Relaxed structures: Hf2CN

Biaxial strain was applied to Hf2CN in the (100) plane. Positive strain is tensile. Indices refer to the conventional cell of the ordered crystal (Pmmn). On the cubic axes of the simpler crystal in which C and N aren't told apart, (100) is of the type {110}. The atoms and the rest of the lattice relaxed, so that the only stress is the imposed one.

Hf2CN (Pmmn), relaxed in PBE (GPAW):
{"group": "Pmmn", "origin": 2, "cell": {"a": 3.26, "b": 4.594, "c": 6.528}, "sites": [["C", "2b", 0.25, 0.75, 0.3711], ["Hf", "2a", 0.25, 0.25, 0.3788], ["Hf", "2a", 0.25, 0.25, 0.8698], ["N", "2b", 0.25, 0.75, 0.8789]]}

Hf2CN (Pmmn), -0.8% biaxial strain in the (100) plane, relaxed in PBE (GPAW):
{"group": "Pmmn", "origin": 2, "cell": {"a": 3.274, "b": 4.558, "c": 6.476}, "sites": [["C", "2b", 0.25, 0.75, 0.3711], ["Hf", "2a", 0.25, 0.25, 0.3786], ["Hf", "2a", 0.25, 0.25, 0.87], ["N", "2b", 0.25, 0.75, 0.8788]]}

Hf2CN (Pmmn), -1.6% biaxial strain in the (100) plane, relaxed in PBE (GPAW):
{"group": "Pmmn", "origin": 2, "cell": {"a": 3.288, "b": 4.521, "c": 6.424}, "sites": [["C", "2b", 0.25, 0.75, 0.371], ["Hf", "2a", 0.25, 0.25, 0.3784], ["Hf", "2a", 0.25, 0.25, 0.8703], ["N", "2b", 0.25, 0.75, 0.8788]]}

Hf2CN (Pmmn), -2.4% biaxial strain in the (100) plane, relaxed in PBE (GPAW):
{"group": "Pmmn", "origin": 2, "cell": {"a": 3.304, "b": 4.484, "c": 6.372}, "sites": [["C", "2b", 0.25, 0.75, 0.371], ["Hf", "2a", 0.25, 0.25, 0.3782], ["Hf", "2a", 0.25, 0.25, 0.8705], ["N", "2b", 0.25, 0.75, 0.8788]]}

Hf2CN (Pmmn), -2.4% biaxial strain in the (100) plane, other dimensions held, relaxed in PBE (GPAW):
{"group": "Pmmn", "origin": 2, "cell": {"a": 3.26, "b": 4.484, "c": 6.372}, "sites": [["C", "2b", 0.25, 0.75, 0.3712], ["Hf", "2a", 0.25, 0.25, 0.378], ["Hf", "2a", 0.25, 0.25, 0.8707], ["N", "2b", 0.25, 0.75, 0.8786]]}
